Computed properties of Ge7Si3C6 (Cm)

The starting structure is that of C (Fd-3m), with 7/16 of the C replaced by Ge and 3/16 of the C replaced by Si in one ordered arrangement.

Method
VASP relaxed the cell in r2SCAN, with PBE PAW potentials (C, Si, Ge_d), a 520 eV cutoff, Gaussian smearing of 0.1 eV. A copy was also relaxed with PBEsol (GPAW) and the machine-learned potential MACE-MPA-0.

Computing times, on virtual CPUs of a shared Intel Xeon server
Method | k-points | One run
r2SCAN (VASP) | 9×9×9 | not given
r2SCAN (GPAW) | 9×9×9 | 25 min on 8 CPUs
PBEsol (GPAW) | 9×9×9 | 7.8 min on 8 CPUs
TPSS (VASP) | 9×9×9 | not given
MACE-MPA-0 | n/a | under 1 s on 1 CPU
One run is the wall time to compute the 16-atom cell from scratch, at fixed geometry with those k-points, plus any analysis of its bands, orbitals and charges, which differs between methods.

The formation energy's elemental references include diamond-cubic C. The density of states is a broadened average over interpolated bands, and can be 20% or more from the value at the Fermi level itself.

Properties
Property | Method and value
Formation energy (eV/atom) | r2SCAN gives 0.534, PBEsol gives 0.543, MACE-MPA-0 gives 0.483
Bulk modulus (GPa) | MACE-MPA-0 gives 134
Density of states within 0.4 eV of E_F (states/eV per atom) | r2SCAN gives 0.06, PBEsol gives 0.12

Stability
At 0 K, MACE-MPA-0 finds no imaginary vibration in a supercell of 64 atoms. In r2SCAN it is unstable against its elements.

Structure
Monoclinic, Cm (No. 8), with a = 15.066 Å, b = 3.378 Å, c = 11.119 Å, β = 128.2°
C 2a (0.6284, 0, 0.8855), 2a (0.2537, 0, 0.7609), 2a (0.8500, 0, 0.5913), 2a (0.7363, 0, 0.3984), 2a (0.7517, 0, 0.2653), 2a (0.3584, 0, 0.1191)
Si 2a (0.6194, 0, 0.0516), 2a (0.5034, 0, 0.5052), 2a (0.1541, 0, 0.3768)
Ge 2a (0.9996, 0, 0.9940), 2a (0.2144, 0, 0.9029), 2a (0.8245, 0, 0.7527), 2a (0.4576, 0, 0.6677), 2a (0.1181, 0, 0.5497), 2a (0.3306, 0, 0.2716), 2a (0.9499, 0, 0.1574)